Relaxed structures: InGa3BP5

In InGa3BP5, one In atom in 7 was replaced by Al or Sn. All runs used one cell of 70 atoms, in which the atoms and the lattice relaxed.

Al substituting for In in InGa3BP5 (R3m), 1 in 7, relaxed in r2SCAN:
{"group": "R3", "cell": {"a": 10.027, "c": 46.891}, "sites": [["Al", "3a", 0, 0, 0.3735], ["B", "3a", 0, 0, 0.1703], ["B", "9b", 0.0468, 0.2389, 0.837], ["B", "9b", 0.1426, 0.7143, 0.1703], ["Ga", "3a", 0, 0, 0.5667], ["Ga", "3a", 0, 0, 0.778], ["Ga", "3a", 0, 0, 0.9672], ["Ga", "9b", 0.0472, 0.2367, 0.444], ["Ga", "9b", 0.0474, 0.2378, 0.2335], ["Ga", "9b", 0.0479, 0.2384, 0.634], ["Ga", "9b", 0.1412, 0.7129, 0.5669], ["Ga", "9b", 0.1431, 0.7148, 0.7779], ["Ga", "9b", 0.1454, 0.7135, 0.9683], ["In", "9b", 0.0521, 0.2408, 0.0386], ["In", "9b", 0.1445, 0.7184, 0.3719], ["P", "3a", 0, 0, 0.1287], ["P", "3a", 0, 0, 0.3219], ["P", "3a", 0, 0, 0.5166], ["P", "3a", 0, 0, 0.7284], ["P", "3a", 0, 0, 0.9173], ["P", "9b", 0.0439, 0.2248, 0.3941], ["P", "9b", 0.0465, 0.2382, 0.7952], ["P", "9b", 0.0478, 0.2379, 0.9848], ["P", "9b", 0.0478, 0.2382, 0.1833], ["P", "9b", 0.048, 0.2384, 0.584], ["P", "9b", 0.1416, 0.7135, 0.5167], ["P", "9b", 0.1427, 0.7142, 0.1286], ["P", "9b", 0.1433, 0.7145, 0.3181], ["P", "9b", 0.144, 0.7138, 0.9181], ["P", "9b", 0.145, 0.7191, 0.7284]]}

Al substituting for In in InGa3BP5 (R3m), 1 in 7, relaxed in PBEsol:
{"group": "R3", "cell": {"a": 9.98, "c": 46.789}, "sites": [["Al", "3a", 0, 0, 0.0553], ["B", "3a", 0, 0, 0.258], ["B", "9b", 0.0477, 0.8093, 0.9247], ["B", "9b", 0.1414, 0.4278, 0.2581], ["Ga", "3a", 0, 0, 0.4614], ["Ga", "3a", 0, 0, 0.6505], ["Ga", "3a", 0, 0, 0.862], ["Ga", "9b", 0.0461, 0.8078, 0.5285], ["Ga", "9b", 0.0468, 0.8121, 0.127], ["Ga", "9b", 0.0481, 0.8097, 0.3173], ["Ga", "9b", 0.1428, 0.4282, 0.4613], ["Ga", "9b", 0.1429, 0.4289, 0.8619], ["Ga", "9b", 0.1438, 0.4299, 0.6511], ["In", "9b", 0.0522, 0.8114, 0.7234], ["In", "9b", 0.1448, 0.4257, 0.0567], ["P", "3a", 0, 0, 0.1067], ["P", "3a", 0, 0, 0.2997], ["P", "3a", 0, 0, 0.5114], ["P", "3a", 0, 0, 0.7001], ["P", "3a", 0, 0, 0.9122], ["P", "9b", 0.0468, 0.8083, 0.5788], ["P", "9b", 0.0471, 0.8107, 0.1772], ["P", "9b", 0.0476, 0.8094, 0.9664], ["P", "9b", 0.0479, 0.8099, 0.7771], ["P", "9b", 0.0528, 0.8117, 0.3668], ["P", "9b", 0.1418, 0.4285, 0.2998], ["P", "9b", 0.1429, 0.4285, 0.9121], ["P", "9b", 0.1429, 0.4283, 0.5113], ["P", "9b", 0.1433, 0.4288, 0.1104], ["P", "9b", 0.1523, 0.4419, 0.7009]]}

Sn substituting for In in InGa3BP5 (R3m), 1 in 7, relaxed in r2SCAN:
{"group": "R3", "cell": {"a": 10.051, "c": 47.001}, "sites": [["B", "3a", 0, 0, 0.1149], ["B", "9b", 0.0479, 0.8095, 0.7816], ["B", "9b", 0.1439, 0.4295, 0.115], ["Ga", "3a", 0, 0, 0.3188], ["Ga", "3a", 0, 0, 0.5072], ["Ga", "3a", 0, 0, 0.7194], ["Ga", "9b", 0.0469, 0.809, 0.3859], ["Ga", "9b", 0.048, 0.8102, 0.1738], ["Ga", "9b", 0.048, 0.8083, 0.9851], ["Ga", "9b", 0.1428, 0.4284, 0.3189], ["Ga", "9b", 0.1428, 0.4286, 0.7193], ["Ga", "9b", 0.1435, 0.4293, 0.5067], ["In", "9b", 0.0459, 0.8094, 0.581], ["In", "9b", 0.1465, 0.4307, 0.9141], ["P", "3a", 0, 0, 0.1566], ["P", "3a", 0, 0, 0.3685], ["P", "3a", 0, 0, 0.557], ["P", "3a", 0, 0, 0.7693], ["P", "3a", 0, 0, 0.967], ["P", "9b", 0.0467, 0.8096, 0.4359], ["P", "9b", 0.0474, 0.8102, 0.0349], ["P", "9b", 0.0476, 0.8101, 0.6345], ["P", "9b", 0.0479, 0.809, 0.8233], ["P", "9b", 0.0498, 0.8101, 0.2236], ["P", "9b", 0.1414, 0.4272, 0.5571], ["P", "9b", 0.1428, 0.429, 0.9678], ["P", "9b", 0.1429, 0.4284, 0.3686], ["P", "9b", 0.1431, 0.4289, 0.1567], ["P", "9b", 0.1431, 0.4291, 0.7692], ["Sn", "3a", 0, 0, 0.9125]]}

Sn substituting for In in InGa3BP5 (R3m), 1 in 7, relaxed in PBEsol:
{"group": "R3", "cell": {"a": 10.003, "c": 46.883}, "sites": [["B", "3a", 0, 0, 0.171], ["B", "9b", 0.0473, 0.238, 0.8376], ["B", "9b", 0.1435, 0.7146, 0.171], ["Ga", "3a", 0, 0, 0.5662], ["Ga", "3a", 0, 0, 0.7786], ["Ga", "3a", 0, 0, 0.9668], ["Ga", "9b", 0.0475, 0.2381, 0.2329], ["Ga", "9b", 0.0476, 0.2374, 0.4457], ["Ga", "9b", 0.0478, 0.2383, 0.6335], ["Ga", "9b", 0.1417, 0.7147, 0.9673], ["Ga", "9b", 0.1421, 0.7135, 0.5663], ["Ga", "9b", 0.1435, 0.7147, 0.7786], ["In", "9b", 0.0495, 0.2357, 0.0381], ["In", "9b", 0.1428, 0.7124, 0.3713], ["P", "3a", 0, 0, 0.1293], ["P", "3a", 0, 0, 0.3188], ["P", "3a", 0, 0, 0.5162], ["P", "3a", 0, 0, 0.7289], ["P", "3a", 0, 0, 0.917], ["P", "9b", 0.047, 0.2375, 0.9847], ["P", "9b", 0.0473, 0.238, 0.1829], ["P", "9b", 0.0475, 0.2379, 0.7959], ["P", "9b", 0.0476, 0.2405, 0.3954], ["P", "9b", 0.0479, 0.2383, 0.5837], ["P", "9b", 0.1425, 0.7146, 0.1293], ["P", "9b", 0.1426, 0.7138, 0.5163], ["P", "9b", 0.1435, 0.7143, 0.3179], ["P", "9b", 0.1435, 0.7168, 0.7289], ["P", "9b", 0.1435, 0.714, 0.9174], ["Sn", "3a", 0, 0, 0.3732]]}
